Relaxed structures: Rb3ErP2O8

The amount of Cs in Rb3ErP2O8 was varied, by putting it in place of one Rb atom (12-fold site) in cells of 42 and 28 atoms. In each cell the atoms and the lattice relaxed.

Rb3ErP2O8 (P-3m1), spin-polarized, relaxed in r2SCAN (VASP):
{"group": "P-3m1", "cell": {"a": 5.697, "c": 8.036}, "sites": [["Er", "1b", 0, 0, 0.5], ["O", "2d", "1/3", "2/3", 0.9135], ["O", "6i", 0.1858, 0.3717, 0.6586], ["P", "2d", "1/3", "2/3", 0.7254], ["Rb", "1a", 0, 0, 0], ["Rb", "2d", "1/3", "2/3", 0.2515]]}

Cs substituting for Rb (12-fold site) in Rb3ErP2O8 (P-3m1), 16.7% Cs, spin-polarized, relaxed in PBEsol (our DFT code):
{"group": "P-3m1", "cell": {"a": 5.705, "c": 16.023}, "sites": [["Cs", "1a", 0, 0, 0], ["Er", "2c", 0, 0, 0.2522], ["O", "2d", "1/3", "2/3", 0.46], ["O", "2d", "1/3", "2/3", 0.9558], ["O", "6i", 0.185, 0.3699, 0.3313], ["O", "6i", 0.1851, 0.3702, 0.827], ["P", "2d", "1/3", "2/3", 0.3652], ["P", "2d", "1/3", "2/3", 0.8608], ["Rb", "1b", 0, 0, 0.5], ["Rb", "2d", "1/3", "2/3", 0.1274], ["Rb", "2d", "1/3", "2/3", 0.6285]]}

Cs substituting for Rb (12-fold site) in Rb3ErP2O8 (P-3m1), 16.7% Cs, spin-polarized, relaxed in r2SCAN (VASP):
{"group": "P-3m1", "cell": {"a": 5.702, "c": 16.203}, "sites": [["Cs", "1a", 0, 0, 0], ["Er", "2c", 0, 0, 0.2523], ["O", "2d", "1/3", "2/3", 0.4571], ["O", "2d", "1/3", "2/3", 0.9527], ["O", "6i", 0.1859, 0.3718, 0.3307], ["O", "6i", 0.186, 0.372, 0.8263], ["P", "2d", "1/3", "2/3", 0.3638], ["P", "2d", "1/3", "2/3", 0.8593], ["Rb", "1b", 0, 0, 0.5], ["Rb", "2d", "1/3", "2/3", 0.124], ["Rb", "2d", "1/3", "2/3", 0.6248]]}
